Relaxed structures: PbO2

In PbO2, one Pb atom in 8 was replaced by In or Sb. All runs used one cell of 24 atoms, in which the atoms and the lattice relaxed.

PbO2 (Pbcn), relaxed in r2SCAN (our DFT code):
{"group": "Pbcn", "cell": {"a": 5.046, "b": 5.948, "c": 5.482}, "sites": [["O", "8d", 0.2322, 0.0959, 0.5725], ["Pb", "4c", 0, 0.1789, 0.25]]}

PbO2 (Pbcn), relaxed in LDA (VASP):
{"group": "Pbcn", "cell": {"a": 5.14, "b": 5.753, "c": 5.405}, "sites": [["O", "8d", 0.2391, 0.0758, 0.5583], ["Pb", "4c", 0, 0.1964, 0.25]]}

PbO2 (Pbcn), relaxed in r2SCAN+rVV10 (our DFT code):
{"group": "Pbcn", "cell": {"a": 5.046, "b": 5.9, "c": 5.454}, "sites": [["O", "8d", 0.2334, 0.0928, 0.5707], ["Pb", "4c", 0, 0.1822, 0.25]]}

In substituting for Pb in PbO2 (Pbcn), 1 in 8, spin-polarized, relaxed in r2SCAN (our DFT code):
24
Lattice="-5.0174 0 -5.5624 4.9074 0 -5.4621 4.9624 -6.0382 0.0502" pbc="T T T"
Pb 2.385 -4.103 -9.621
Pb -0.124 -1.008 -9.644
O 3.795 -5.369 -8.661
O 3.524 -2.383 -8.679
O 1.252 -3.629 -7.829
O 0.932 -0.68 -7.681
In 4.894 -4.899 -6.84
Pb 2.445 -2.013 -6.844
O -1.069 -0.68 -6.1
O -1.39 -3.629 -5.952
O 3.565 -3.614 -5.875
O 3.729 -0.588 -5.879
O 1.185 -5.495 -5.115
O 1.26 -2.42 -5.075
O 5.993 -5.369 -5.02
O 6.263 -2.383 -5.002
Pb 2.44 -4.048 -4.109
Pb -0.013 -1.008 -4.137
O 3.695 -5.495 -3.103
O 3.62 -2.42 -3.144
O 1.315 -3.614 -2.344
O 1.15 -0.588 -2.339
Pb 2.434 -2.013 -1.374
Pb 4.949 -5.008 -1.328

In substituting for Pb in PbO2 (Pbcn), 1 in 8, spin-polarized, relaxed in PBEsol (our DFT code):
24
Lattice="-5.0182 0 -5.5064 5.0079 0 -5.4972 5.0131 -5.9651 0.0046" pbc="T T T"
Pb 2.498 -4.095 -9.626
Pb 0.006 -1.042 -9.596
O 3.673 -2.424 -8.669
O 3.873 -5.382 -8.643
O 1.328 -3.556 -7.855
O 1.174 -0.563 -7.813
In 5.007 -4.889 -6.873
Pb 2.521 -1.934 -6.872
O -1.341 -3.556 -5.899
O 3.674 -3.547 -5.899
O -1.187 -0.563 -5.941
O 3.838 -0.557 -5.876
O 1.209 -5.418 -5.115
O 6.14 -5.382 -5.102
O 1.306 -2.417 -5.118
O 6.341 -2.424 -5.077
Pb -0.018 -1.042 -4.159
Pb 2.503 -4.006 -4.124
O 3.796 -5.418 -3.133
O 3.699 -2.417 -3.13
O 1.167 -0.557 -2.372
O 1.331 -3.547 -2.349
Pb 5.012 -4.914 -1.371
Pb 2.485 -1.934 -1.376

In substituting for Pb in PbO2 (Pbcn), 1 in 8, spin-polarized, relaxed in LDA (VASP):
24
Lattice="-5.1065 0 -5.4254 5.0949 0 -5.4182 5.1007 -5.7801 0.0036" pbc="T T T"
Pb 2.54 -4.045 -9.486
Pb 0.009 -1.084 -9.45
O 3.91 -5.3 -8.451
O 3.753 -2.426 -8.496
O 1.328 -3.355 -7.799
O 1.222 -0.451 -7.758
In 5.093 -4.675 -6.774
Pb 2.562 -1.794 -6.774
O -1.342 -3.355 -5.755
O 3.762 -3.374 -5.778
O -1.236 -0.451 -5.797
O 3.886 -0.46 -5.736
O 1.235 -5.325 -5.093
O 6.277 -5.3 -5.096
O 1.311 -2.43 -5.096
O 6.433 -2.426 -5.051
Pb 2.546 -3.967 -4.065
Pb -0.024 -1.084 -4.105
O 3.857 -5.325 -3.036
O 3.781 -2.43 -3.033
O 1.33 -3.374 -2.351
O 1.206 -0.46 -2.393
Pb 5.099 -4.675 -1.352
Pb 2.53 -1.794 -1.355

In substituting for Pb in PbO2 (Pbcn), 1 in 8, spin-polarized, relaxed in r2SCAN+rVV10 (our DFT code):
24
Lattice="-5.003 0 -5.5369 4.9 0 -5.4432 4.9515 -6.0002 0.0469" pbc="T T T"
Pb 2.386 -4.093 -9.584
Pb -0.112 -1.016 -9.605
O 3.793 -5.347 -8.626
O 3.529 -2.386 -8.641
O 1.249 -3.593 -7.805
O 0.949 -0.66 -7.66
In 4.887 -4.858 -6.816
Pb 2.447 -1.988 -6.819
O -1.078 -0.66 -6.065
O -1.378 -3.593 -5.92
O 3.569 -3.575 -5.845
O 3.721 -0.569 -5.849
O 1.201 -5.477 -5.106
O 1.25 -2.418 -5.066
O 5.982 -5.347 -5.006
O 6.245 -2.386 -4.991
Pb 2.437 -4.029 -4.094
Pb -0.017 -1.016 -4.121
O 3.674 -5.477 -3.082
O 3.624 -2.418 -3.122
O 1.305 -3.575 -2.344
O 1.154 -0.569 -2.339
Pb 2.427 -1.988 -1.369
Pb 4.939 -4.963 -1.326

Sb substituting for Pb in PbO2 (Pbcn), 1 in 8, relaxed in r2SCAN (our DFT code):
24
Lattice="-5.0518 0 -5.5183 4.9655 0 -5.4386 5.0086 -5.9603 0.0398" pbc="T T T"
Pb 2.429 -4.033 -9.567
Pb -0.088 -1.045 -9.545
O 3.583 -2.358 -8.638
O 3.853 -5.306 -8.478
O 1.274 -3.523 -7.811
O 1.037 -0.53 -7.717
Sb 4.955 -4.991 -6.808
Pb 2.503 -1.926 -6.835
O 3.717 -3.694 -5.958
O -1.145 -0.53 -5.979
O -1.382 -3.523 -5.885
O 3.777 -0.56 -5.797
O 1.127 -5.398 -5.072
O 6.057 -5.306 -5.138
O 1.36 -2.422 -5.059
O 6.326 -2.358 -4.979
Pb -0.02 -1.045 -4.151
Pb 2.472 -4.075 -4.089
O 3.817 -5.398 -3.106
O 3.584 -2.422 -3.119
O 1.167 -0.56 -2.381
O 1.227 -3.694 -2.22
Pb 4.998 -4.902 -1.33
Pb 2.441 -1.926 -1.343

Sb substituting for Pb in PbO2 (Pbcn), 1 in 8, relaxed in PBEsol (our DFT code):
24
Lattice="-5.0664 0 -5.5199 4.9761 0 -5.4368 5.0213 -5.9535 0.0416" pbc="T T T"
Pb 2.432 -4.036 -9.566
Pb -0.091 -1.053 -9.547
O 3.6 -2.376 -8.624
O 3.853 -5.314 -8.475
O 1.261 -3.496 -7.822
O 1.044 -0.519 -7.729
Sb 4.965 -4.975 -6.806
Pb 2.506 -1.913 -6.832
O -1.157 -0.519 -5.967
O 3.724 -3.671 -5.945
O -1.374 -3.496 -5.873
O 3.771 -0.536 -5.781
O 1.142 -5.415 -5.088
O 6.077 -5.314 -5.137
O 1.352 -2.438 -5.066
O 6.33 -2.376 -4.989
Pb 2.477 -4.081 -4.088
Pb -0.022 -1.053 -4.149
O 3.811 -5.415 -3.088
O 3.602 -2.438 -3.109
O 1.182 -0.536 -2.395
O 1.229 -3.671 -2.231
Pb 5.01 -4.886 -1.328
Pb 2.448 -1.913 -1.344

Sb substituting for Pb in PbO2 (Pbcn), 1 in 8, relaxed in LDA (VASP):
24
Lattice="-5.1087 0 -5.4709 5.0038 0 -5.3758 5.0563 -5.8401 0.0476" pbc="T T T"
Pb 2.436 -4.024 -9.467
Pb -0.093 -1.079 -9.444
O 3.629 -2.399 -8.507
O 3.881 -5.24 -8.367
O 1.24 -3.366 -7.774
O 1.046 -0.469 -7.662
Pb 2.518 -1.827 -6.763
Sb 4.991 -4.838 -6.732
O 3.749 -3.554 -5.859
O -1.177 -0.469 -5.896
O -1.371 -3.366 -5.784
O 3.761 -0.456 -5.661
O 1.177 -5.384 -5.083
O 6.1 -5.24 -5.096
O 1.347 -2.438 -5.037
O 6.352 -2.399 -4.956
Pb -0.038 -1.079 -4.115
Pb 2.489 -4.045 -4.044
O 3.631 -2.438 -3.05
O 3.8 -5.384 -3.005
O 1.217 -0.456 -2.427
O 1.229 -3.554 -2.228
Pb 5.043 -4.748 -1.308
Pb 2.459 -1.827 -1.324

Sb substituting for Pb in PbO2 (Pbcn), 1 in 8, relaxed in r2SCAN+rVV10 (our DFT code):
24
Lattice="-5.049 0 -5.4934 4.9602 0 -5.4119 5.0046 -5.9207 0.0408" pbc="T T T"
Pb 2.425 -4.026 -9.522
Pb -0.089 -1.055 -9.5
O 3.583 -2.36 -8.589
O 3.846 -5.28 -8.435
O 1.264 -3.481 -7.782
O 1.038 -0.516 -7.686
Sb 4.949 -4.945 -6.775
Pb 2.5 -1.897 -6.803
O 3.717 -3.653 -5.921
O -1.149 -0.516 -5.945
O -1.375 -3.481 -5.849
O 3.762 -0.536 -5.755
O 1.135 -5.382 -5.059
O 6.052 -5.28 -5.115
O 1.354 -2.42 -5.041
O 6.316 -2.36 -4.961
Pb 2.469 -4.063 -4.069
Pb -0.022 -1.055 -4.131
O 3.803 -5.382 -3.079
O 3.584 -2.42 -3.098
O 1.176 -0.536 -2.383
O 1.221 -3.653 -2.217
Pb 4.993 -4.853 -1.322
Pb 2.438 -1.897 -1.335
